Relaxed structures: Sc3Al3N2O6

In Sc3Al3N2O6, one Sc atom in 6 (4-fold site) was replaced by Mn, Y or Sn. All runs used one cell of 28 atoms, in which the atoms and the lattice relaxed.

Sc3Al3N2O6 (C2/m), relaxed in r2SCAN+rVV10:
{"group": "C2/m", "cell": {"a": 10.224, "b": 5.917, "c": 5.999, "beta": 124.38}, "sites": [["Al", "2d", 0, 0.5, 0.5], ["Al", "4f", 0.25, 0.25, 0.5], ["N", "4i", 0.2483, 0.5, 0.2843], ["O", "4i", 0.2328, 0.5, 0.7106], ["O", "8j", 0.0153, 0.2743, 0.2846], ["Sc", "2b", 0, 0.5, 0], ["Sc", "4i", 0.1255, 0, 0.8671]]}

Mn substituting for Sc (4-fold site) in Sc3Al3N2O6 (C2/m), 1 in 6, spin-polarized, relaxed in r2SCAN:
28
Lattice="0 5.9162 0 -5.2437 -2.9581 0.0599 3.3849 0 9.5539" pbc="T T T"
Al -2.61 1.479 0.046
Al -2.61 4.438 0.046
Sc -5.223 0 0.094
N -3.362 0 1.049
O -3.309 2.958 1.199
O -1.02 1.608 1.268
O -1.02 4.308 1.268
Mn -0.044 0 1.895
Al -1.771 2.958 2.412
Sc -3.521 0 2.979
O -2.494 -1.62 3.609
O -2.494 1.62 3.609
N -0.182 0 3.711
O -0.255 2.958 3.657
Al -0.955 1.496 4.798
Sc -3.539 2.958 4.834
Al -0.955 4.42 4.798
N -1.732 2.958 5.852
O -1.624 0 5.951
O 0.609 1.331 5.968
O 0.609 4.586 5.968
Sc 1.637 2.958 6.612
Al -0.091 0 7.193
Sc -1.815 2.958 7.814
O -0.79 -1.328 8.373
O 1.454 0 8.386
O -0.79 1.328 8.373
N 1.549 2.958 8.56

Mn substituting for Sc (4-fold site) in Sc3Al3N2O6 (C2/m), 1 in 6, spin-polarized, relaxed in PBEsol:
28
Lattice="0 5.909 0 -5.2273 -2.9545 0.0649 3.3651 0 9.5398" pbc="T T T"
Al -2.598 1.476 0.047
Al -2.598 4.433 0.047
Sc -5.201 0 0.104
N -3.347 0 1.053
O -3.304 2.955 1.197
O -0.998 1.602 1.277
O -0.998 4.307 1.277
Mn -0.039 0 1.893
Al -1.768 2.955 2.414
Sc -3.519 0 2.978
O -2.503 -1.616 3.606
O -2.503 1.616 3.606
N -0.193 0 3.689
O -0.256 2.955 3.655
Al -0.961 1.494 4.793
Sc -3.54 2.955 4.828
Al -0.961 4.415 4.793
N -1.74 2.955 5.849
O -1.63 0 5.945
O 0.607 1.333 5.961
O 0.607 4.576 5.961
Sc 1.629 2.955 6.601
Al -0.099 0 7.185
Sc -1.818 2.955 7.809
O -0.802 -1.329 8.364
O 1.446 0 8.374
O -0.802 1.329 8.364
N 1.543 2.955 8.549

Mn substituting for Sc (4-fold site) in Sc3Al3N2O6 (C2/m), 1 in 6, spin-polarized, relaxed in r2SCAN+rVV10:
28
Lattice="0 5.905 0 -5.2335 -2.9525 0.0619 3.3745 0 9.534" pbc="T T T"
Al -2.604 1.475 0.046
Al -2.604 4.43 0.046
Sc -5.212 0 0.096
N -3.355 0 1.051
O -3.304 2.953 1.196
O -1.017 1.604 1.267
O -1.017 4.301 1.267
Mn -0.039 0 1.887
Al -1.769 2.953 2.408
Sc -3.518 0 2.978
O -2.491 -1.617 3.602
O -2.491 1.617 3.602
N -0.185 0 3.701
O -0.257 2.953 3.651
Al -0.956 1.493 4.789
Sc -3.535 2.953 4.826
Al -0.956 4.412 4.789
N -1.731 2.953 5.843
O -1.624 0 5.939
O 0.605 1.329 5.956
O 0.605 4.576 5.956
Sc 1.634 2.953 6.595
Al -0.094 0 7.179
Sc -1.815 2.953 7.804
O -0.791 -1.326 8.358
O 1.448 0 8.371
O -0.791 1.326 8.358
N 1.544 2.953 8.541

Y substituting for Sc (4-fold site) in Sc3Al3N2O6 (C2/m), 1 in 6, relaxed in r2SCAN:
28
Lattice="0 5.969 0 -5.2865 -2.9845 0.0341 3.4613 0 9.7292" pbc="T T T"
N -3.425 0 1.058
O -1.109 1.693 1.201
O -3.275 2.985 1.159
O -1.109 4.276 1.201
Y -0.031 0 1.862
Al -1.785 2.985 2.432
Sc -3.514 0 3.022
O -2.51 -1.647 3.639
O -2.51 1.647 3.639
O -0.223 2.985 3.657
N -0.154 0 3.959
Al -0.909 -1.488 4.915
Sc 1.726 0 4.883
Al -0.909 1.488 4.915
N -1.669 2.985 5.914
O -1.604 0 6.133
O 0.676 1.343 6.14
O 0.676 4.626 6.14
Sc 1.691 2.985 6.736
Al -0.038 0 7.324
Sc -1.776 2.985 7.874
O -0.754 -1.356 8.526
O -0.754 1.356 8.526
O 1.516 0 8.559
N 1.601 2.985 8.674
Sc -1.835 0 9.732
Al 0.823 1.505 9.731
Al 0.823 4.464 9.731

Y substituting for Sc (4-fold site) in Sc3Al3N2O6 (C2/m), 1 in 6, relaxed in PBEsol:
28
Lattice="0 5.9598 0 -5.2751 -2.9799 0.0314 3.4587 0 9.7234" pbc="T T T"
N -3.421 0 1.057
O -1.098 1.687 1.199
O -3.27 2.98 1.16
O -1.098 4.273 1.199
Y -0.028 0 1.86
Al -1.78 2.98 2.431
Sc -3.51 0 3.019
O -2.51 -1.64 3.636
O -2.51 1.64 3.636
O -0.219 2.98 3.653
N -0.146 0 3.954
Al -0.905 -1.487 4.91
Sc 1.726 0 4.88
Al -0.905 1.487 4.91
N -1.668 2.98 5.913
O -1.599 0 6.128
O 0.687 1.345 6.134
O 0.687 4.614 6.134
Sc 1.696 2.98 6.73
Al -0.034 0 7.318
Sc -1.773 2.98 7.87
O -0.757 -1.359 8.518
O 1.52 0 8.549
O -0.757 1.359 8.518
N 1.605 2.98 8.667
Sc -1.826 0 9.723
Al 0.826 1.501 9.723
Al 0.826 4.458 9.723

Y substituting for Sc (4-fold site) in Sc3Al3N2O6 (C2/m), 1 in 6, relaxed in r2SCAN+rVV10:
28
Lattice="0 5.9591 0 -5.2757 -2.9796 0.037 3.4488 0 9.7082" pbc="T T T"
N -3.418 0 1.06
O -1.107 1.691 1.199
O -3.268 2.98 1.157
O -1.107 4.268 1.199
Y -0.031 0 1.855
Al -1.783 2.98 2.429
Sc -3.51 0 3.022
O -2.506 -1.644 3.635
O -2.506 1.644 3.635
O -0.225 2.98 3.653
N -0.157 0 3.949
Al -0.91 -1.486 4.905
Sc 1.72 0 4.872
Al -0.91 1.486 4.905
N -1.669 2.98 5.906
O -1.604 0 6.119
O 0.671 1.34 6.127
O 0.671 4.619 6.127
Sc 1.685 2.98 6.717
Al -0.042 0 7.31
Sc -1.779 2.98 7.863
O -0.757 -1.353 8.509
O 1.509 0 8.543
O -0.757 1.353 8.509
N 1.593 2.98 8.654
Sc -1.836 0 9.714
Al 0.816 1.502 9.711
Al 0.816 4.457 9.711

Sn substituting for Sc (4-fold site) in Sc3Al3N2O6 (C2/m), 1 in 6, spin-polarized, relaxed in r2SCAN:
28
Lattice="0 5.942 0 -5.3321 -2.971 0.0293 3.4998 0 9.5985" pbc="T T T"
N -3.456 0 1.04
O -1.133 1.671 1.233
O -3.256 2.971 1.179
O -1.133 4.271 1.233
Sn -0.028 0 1.784
Al -1.802 2.971 2.446
Sc -3.567 0 2.986
O -2.517 -1.621 3.622
O -2.517 1.621 3.622
O -0.249 2.971 3.643
N -0.133 0 3.792
Al -0.923 1.494 4.827
Al -0.923 4.448 4.827
Sc -3.563 2.971 4.856
N -1.712 2.971 5.871
O -1.586 0 5.983
O 0.669 1.346 6.01
O 0.669 4.596 6.01
Sc 1.727 2.971 6.618
Al -0.037 0 7.208
Sc -1.798 2.971 7.845
O -0.738 -1.336 8.393
O 1.511 0 8.424
O -0.738 1.336 8.393
N 1.645 2.971 8.559
Sc -1.821 0 9.619
Al 0.836 1.486 9.596
Al 0.836 4.456 9.596

Sn substituting for Sc (4-fold site) in Sc3Al3N2O6 (C2/m), 1 in 6, spin-polarized, relaxed in PBEsol (doubtful):
28
Lattice="0 5.9345 0 -5.3143 -2.9672 0.0303 3.4865 0 9.6251" pbc="T T T"
N -3.444 0 1.039
O -1.12 1.668 1.227
O -3.248 2.967 1.172
O -1.12 4.266 1.227
Sn -0.02 0 1.818
Al -1.796 2.967 2.453
Sc -3.56 0 2.985
O -2.524 -1.618 3.629
O -2.524 1.618 3.629
O -0.245 2.967 3.649
N -0.142 0 3.831
Al -0.923 -1.492 4.846
Al -0.923 1.492 4.846
Sc -3.554 2.967 4.873
N -1.708 2.967 5.887
O -1.589 0 6.014
O 0.676 1.348 6.033
O 0.676 4.587 6.033
Sc 1.724 2.967 6.639
Al -0.038 0 7.228
Sc -1.794 2.967 7.857
O -0.745 -1.341 8.416
O 1.514 0 8.444
O -0.745 1.341 8.416
N 1.644 2.967 8.578
Sc -1.814 0 9.642
Al 0.835 1.483 9.618
Al 0.835 4.451 9.618

Sn substituting for Sc (4-fold site) in Sc3Al3N2O6 (C2/m), 1 in 6, spin-polarized, relaxed in r2SCAN+rVV10:
28
Lattice="0 5.9327 0 -5.3221 -2.9663 0.0311 3.4899 0 9.5731" pbc="T T T"
N -3.45 0 1.042
O -1.133 1.669 1.232
O -3.254 2.966 1.178
O -1.133 4.263 1.232
Sn -0.028 0 1.771
Al -1.8 2.966 2.442
Sc -3.563 0 2.986
O -2.512 -1.618 3.615
O -2.512 1.618 3.615
O -0.249 2.966 3.636
N -0.132 0 3.776
Al -0.922 1.491 4.814
Sc -3.557 2.966 4.846
Al -0.922 4.442 4.814
N -1.71 2.966 5.86
O -1.584 0 5.965
O 0.665 1.344 5.994
O 0.665 4.588 5.994
Sc 1.724 2.966 6.595
Al -0.039 0 7.189
Sc -1.798 2.966 7.833
O -0.739 -1.333 8.372
O 1.505 0 8.404
O -0.739 1.333 8.372
N 1.638 2.966 8.535
Sc -1.821 0 9.597
Al 0.831 1.483 9.572
Al 0.831 4.45 9.572
